Computed properties of ScMoB2 (Pmc21)

The starting structure is a calculated one from the Alexandria database (agm005771568).

We optimised the atoms and lattice with plane-wave r2SCAN in our DFT code, keeping the symmetry. For comparison we relaxed it with PBEsol (our DFT code).

Computing times, on virtual CPUs of a shared AMD EPYC server
Method | k-points | One run
r2SCAN (our DFT code) | 12×8×6 | 76 s on 1 CPU
PBEsol (our DFT code) | 12×8×6 | 47 s on 1 CPU
SCAN (GPAW) | 12×8×6 | not given
HSE06 (our DFT code) | 10×7×5 | 73 s on 4 CPUs
PBEsol+DMFT (w2dynamics) | 12×8×6 | not given
One run is the wall time to compute the 8-atom cell from scratch, at fixed geometry with those k-points, plus any analysis of its bands, orbitals and charges, which differs between methods. DMFT's k-points and times are for primitive cells, which can have fewer atoms, and one run covers its bands and all the iterations of its loop.

The resistivity is only the part that phonons cause in a perfect, ordered crystal, by the Boltzmann equation with harmonic phonons and no thermal expansion. In tests, half of 74 compounds measured 1.1 to 2 times r2SCAN's value, or 1.2 to 2.1 times PBEsol's, in part from their defects. A quarter measured more, carbides often several times as much, and a few about a third less than was computed. The mean over directions is the inverse of the mean conductivity, and is near a polycrystal's value.

data_ScMoB2
_symmetry_space_group_name_H-M 'Pmc21'
_symmetry_Int_Tables_number 26
_cell_length_a 3.107
_cell_length_b 4.81
_cell_length_c 6.134
_cell_angle_alpha 90
_cell_angle_beta 90
_cell_angle_gamma 90
loop_
_atom_site_label
_atom_site_fract_x
_atom_site_fract_y
_atom_site_fract_z
B1 0 0.6396 0.1359
B2 0.5 0.1808 0.6944
Sc1 0 0.1285 0.0006
Mo1 0.5 0.3862 0.3508

Method | Formation energy (eV/atom) | Volume per atom (Å³) | Resistivity from phonons at 300 K (mean over directions), in μΩ cm | Bulk modulus (GPa)
r2SCAN | −0.626 | 11.46 | 16.4 | n/a
PBEsol | −0.632 | 11.20 | 15.8 | 209

It has no band gap in r2SCAN, and the states at the Fermi level are mainly Mo d and Sc d. It has none in HSE06 either. Dynamical mean-field theory (PBEsol+DMFT in w2dynamics; U = 3.2 eV and J = 0.53 eV on Mo d) describes the paramagnet at 600 K. Such results depend on U and J. The paramagnet is a Fermi liquid. It has a mass enhancement of 1.1 and no large unscreened d moment.

At 0 K, r2SCAN finds no imaginary vibration in a supercell of 192 atoms.